Relaxed structures: Sn5Ge11

Biaxial strain was applied to Sn5Ge11 in the (010) plane. Positive strain is tensile. Indices refer to the conventional cell of the ordered crystal (Pmm2). On the cubic axes of the simpler crystal in which Ge and Sn aren't told apart, (010) is of the type {110}. The atoms and the rest of the lattice relaxed, so that the only stress is the imposed one.

Sn5Ge11 (Pmm2), -1.5% biaxial strain in the (010) plane, relaxed in PBEsol:
{"group": "Pmm2", "cell": {"a": 4.145, "b": 17.026, "c": 5.864}, "sites": [["Ge", "1a", 0, 0, 0.2534], ["Ge", "1b", 0, 0.5, 0.2132], ["Ge", "1c", 0.5, 0, 0.485], ["Ge", "2g", 0, 0.1202, 0.0212], ["Ge", "2g", 0, 0.3789, 0.9842], ["Ge", "2h", 0.5, 0.2559, 0.5213], ["Ge", "2h", 0.5, 0.3755, 0.7508], ["Sn", "1d", 0.5, 0.5, 0.4829], ["Sn", "2g", 0, 0.2535, 0.2524], ["Sn", "2h", 0.5, 0.1239, 0.7528]]}

Sn5Ge11 (Pmm2), -0.75% biaxial strain in the (010) plane, relaxed in PBEsol:
{"group": "Pmm2", "cell": {"a": 4.176, "b": 16.934, "c": 5.909}, "sites": [["Ge", "1a", 0, 0, 0.2542], ["Ge", "1b", 0, 0.5, 0.2144], ["Ge", "1c", 0.5, 0, 0.4839], ["Ge", "2g", 0, 0.1202, 0.0199], ["Ge", "2g", 0, 0.3788, 0.9833], ["Ge", "2h", 0.5, 0.2559, 0.5202], ["Ge", "2h", 0.5, 0.3756, 0.7517], ["Sn", "1d", 0.5, 0.5, 0.4816], ["Sn", "2g", 0, 0.2535, 0.2538], ["Sn", "2h", 0.5, 0.1237, 0.754]]}

Sn5Ge11 (Pmm2), +0.75% biaxial strain in the (010) plane, relaxed in PBEsol:
{"group": "Pmm2", "cell": {"a": 4.239, "b": 16.773, "c": 5.998}, "sites": [["Ge", "1a", 0, 0, 0.2554], ["Ge", "1b", 0, 0.5, 0.2165], ["Ge", "1c", 0.5, 0, 0.4819], ["Ge", "2g", 0, 0.1202, 0.0174], ["Ge", "2g", 0, 0.3787, 0.9818], ["Ge", "2h", 0.5, 0.2558, 0.5179], ["Ge", "2h", 0.5, 0.3756, 0.7535], ["Sn", "1d", 0.5, 0.5, 0.4794], ["Sn", "2g", 0, 0.2536, 0.2565], ["Sn", "2h", 0.5, 0.1235, 0.7563]]}

Sn5Ge11 (Pmm2), +1.5% biaxial strain in the (010) plane, relaxed in PBEsol:
{"group": "Pmm2", "cell": {"a": 4.271, "b": 16.698, "c": 6.043}, "sites": [["Ge", "1a", 0, 0, 0.256], ["Ge", "1b", 0, 0.5, 0.2175], ["Ge", "1c", 0.5, 0, 0.4808], ["Ge", "2g", 0, 0.1202, 0.0163], ["Ge", "2g", 0, 0.3786, 0.9811], ["Ge", "2h", 0.5, 0.2558, 0.5169], ["Ge", "2h", 0.5, 0.3757, 0.7543], ["Sn", "1d", 0.5, 0.5, 0.4785], ["Sn", "2g", 0, 0.2536, 0.2577], ["Sn", "2h", 0.5, 0.1234, 0.7574]]}

Sn5Ge11 (Pmm2), +1.5% biaxial strain in the (010) plane, other dimensions held, relaxed in PBEsol:
{"group": "Pmm2", "cell": {"a": 4.271, "b": 16.852, "c": 6.043}, "sites": [["Ge", "1a", 0, 0, 0.2553], ["Ge", "1b", 0, 0.5, 0.2168], ["Ge", "1c", 0.5, 0, 0.4819], ["Ge", "2g", 0, 0.1202, 0.017], ["Ge", "2g", 0, 0.3787, 0.9819], ["Ge", "2h", 0.5, 0.2558, 0.5176], ["Ge", "2h", 0.5, 0.3756, 0.7534], ["Sn", "1d", 0.5, 0.5, 0.4793], ["Sn", "2g", 0, 0.2536, 0.2569], ["Sn", "2h", 0.5, 0.1235, 0.7566]]}
